Orthorhombic Ta2WTiSi2 from first principles

This crystal was modelled from Ta2WMoSi2 (Fmm2; itself made from Ta2Si by substitution) by replacing Mo by Ti.

Structure relaxed by r2SCAN in a DFT program. Relaxed separately: the hybrid HSE06.

Computing times, on virtual CPUs of a shared AMD EPYC server
Method | k-points | One run
r2SCAN | 10×10×10 | 1.8 min on 1 CPU
r2SCAN+SOC | 10×10×10 | 2.7 min on 2 CPUs
HSE06 | 8×8×8 | 95 s on 6 CPUs
PBEsol+DMFT (w2dynamics) | 8×8×8 | not given
One run is the wall time to compute the 6-atom cell from scratch, at fixed geometry with those k-points, plus any analysis of its bands, orbitals and charges, which differs between methods. DMFT's k-points and times are for primitive cells, which can have fewer atoms, and one run covers its bands and all the iterations of its loop.

In a related crystal, the Drude plasma energy (mean over directions) still moved with a finer grid through the Fermi surface. The plasma energy is the unscreened one, from the bands' slopes on the Fermi surface, which was sampled on a fine grid of its own, and not on the k-mesh. It is not the plasmon's energy, which is shifted by transitions between bands. Among metals that have been measured, Drude fits to optical data mostly come within 10% of such values for simple and noble metals. They are up to about 40% lower for transition metals and their compounds, and lower still for strongly correlated ones. The mean over directions is a root mean square. Spin-orbit coupling can matter with Ta and W: in tests on metals with 5d elements, it lowered the plasma energy by 5% typically and 17% at most. The resistivity is only the part that phonons cause in a perfect, ordered crystal, by the Boltzmann equation with harmonic phonons and no thermal expansion. In tests, half of 74 compounds measured 1.1 to 2 times r2SCAN's value, or 1.2 to 2.1 times PBEsol's, in part from their defects. A quarter measured more, carbides often several times as much, and a few about a third less than was computed. Spin-orbit coupling is left out, and can matter with Ta or W: in tests with Ta, W, Re, Ir and Pt, leaving it out put the resistivity 4 to 36% low. The mean over directions is the inverse of the mean conductivity, and is near a polycrystal's value. HSE06 tends to make a metal's bands too wide and its moments too large, so a GGA is often nearer to measurement.

data_Ta2WTiSi2
_symmetry_space_group_name_H-M 'Fmm2'
_symmetry_Int_Tables_number 42
_cell_length_a 4.986
_cell_length_b 8.567
_cell_length_c 8.65
_cell_angle_alpha 90
_cell_angle_beta 90
_cell_angle_gamma 90
loop_
_atom_site_label
_atom_site_fract_x
_atom_site_fract_y
_atom_site_fract_z
Si1 0.25 0.25 0.2496
Ti1 0 0 0.8378
Ta1 0 0.1624 0.4989
W1 0 0 0.1652

Property | Method and value
Formation energy (eV/atom) | r2SCAN gives −0.532, HSE06 gives −0.564
Volume per atom (Å³) | r2SCAN gives 15.39, HSE06 gives 15.34
Resistivity from phonons at 300 K (mean over directions), in μΩ cm | r2SCAN gives 42.5
Drude plasma energy (mean over directions), in eV | r2SCAN gives 3.29

It has no band gap in r2SCAN, and the states at the Fermi level are mainly Ta d, Ti d and W d. It has none in HSE06 either. Dynamical mean-field theory (PBEsol+DMFT in w2dynamics; U = 3.7 eV and J = 0.57 eV on Ti d) describes the paramagnet at 600 K. Such results depend on U and J. The paramagnet is a Fermi liquid. It has a mass enhancement of 1.0 and no large unscreened d moment.

At 0 K, r2SCAN finds no imaginary vibration in a supercell of 384 atoms.